Relaxed structures: NiTiO3

In NiTiO3, every Ti atom was replaced by Sn or Hf. Each began in the structure of NiTiO3, and the atoms and the lattice relaxed within its symmetry.

NiSnO3 (R-3), spin-polarized, relaxed in PBE (VASP):
{"group": "R-3", "cell": {"a": 5.318, "c": 14.088}, "sites": [["Ni", "6c", 0, 0, 0.352], ["O", "18f", 0.001, 0.3004, 0.25], ["Sn", "6c", 0, 0, 0.1453]]}

NiHfO3 (R-3), held on the lattice of NiTiO3, spin-polarized, relaxed in PBE (VASP):
{"group": "R-3", "cell": {"a": 5.066, "c": 13.824}, "sites": [["Hf", "6c", 0, 0, 0.1411], ["Ni", "6c", 0, 0, 0.3477], ["O", "18f", 0.0086, 0.7024, 0.2497]]}
